Crystal record: SrAu3Sn2 (C2/m)

The starting structure is a calculated one from the Alexandria database (agm003425669).

Method
Structure relaxed by r2SCAN in our DFT code. Also run on that structure: the hybrid HISS (our DFT code). Relaxed separately: PBEsol (our DFT code) and the machine-learned potential PET-MAD-S 1.6.

Computing times, on virtual CPUs of a shared Intel Xeon server
Method | k-points | One run
r2SCAN (our DFT code) | 7×7×5 | 2.8 min on 2 CPUs
r2SCAN (VASP) | 7×7×5 | not given
PBEsol (our DFT code) | 7×7×5 | 2.2 min on 2 CPUs
r2SCAN+SOC (our DFT code) | 7×7×5 | 2.3 min on 8 CPUs
HSE06 (our DFT code) | 7×7×5 | 97 s on 16 CPUs
HISS (our DFT code) | 7×7×5 | 93 s on 16 CPUs
PET-MAD-S 1.6 | n/a | under 1 s on 1 CPU
One run is the wall time to compute the 12-atom cell from scratch, at fixed geometry with those k-points, plus any analysis of its bands, orbitals and charges, which differs between methods.

HISS tends to make a metal's bands too wide and its moments too large, so a GGA is often nearer to measurement. HISS is a doubly range-separated hybrid on PBE, with exact exchange only at middle range. The density of states is a broadened average over interpolated bands, and can be 20% or more from the value at the Fermi level itself.

Properties
Property | r2SCAN | PBEsol | PET-MAD-S 1.6 | HISS
Formation energy (eV/atom) | −0.479 | −0.492 | −0.451 | n/a
Volume per atom (Å³) | 23.18 | 22.50 | 23.29 | n/a
Bulk modulus (GPa) | n/a | 75 | 55 | n/a
Density of states within 0.4 eV of E_F (states/eV per atom) | 0.30 | 0.33 | n/a | 0.25
Shear modulus (GPa) | n/a | 19 | 9 | n/a
Debye temperature from elasticity (K) | n/a | 154 | 110 | n/a
Highest phonon at Γ (cm⁻¹) | n/a | 166 | 169 | n/a

It has no band gap in r2SCAN. It has none in HSE06 or HISS either.

Stability
At 0 K, PBEsol finds no imaginary vibration at the zone centre.

Structure
The crystal is monoclinic (C2/m). Its primitive cell in extended XYZ format, in Å:
12
Lattice="8.5653 -2.4315 -0.1371 8.5653 2.4315 -0.1371 -1.4728 0 6.7012" pbc="T T T"
Sr 1.812 0 1.076
Sr 13.846 0 5.351
Sn 2.929 0 4.47
Sn 12.728 0 1.957
Sn 7.99 0 1.378
Sn 7.667 0 5.049
Au 0.122 0 4.513
Au 15.536 0 1.914
Au 5.105 0 0.374
Au 10.552 0 6.053
Au 5.474 0 3.196
Au 10.184 0 3.231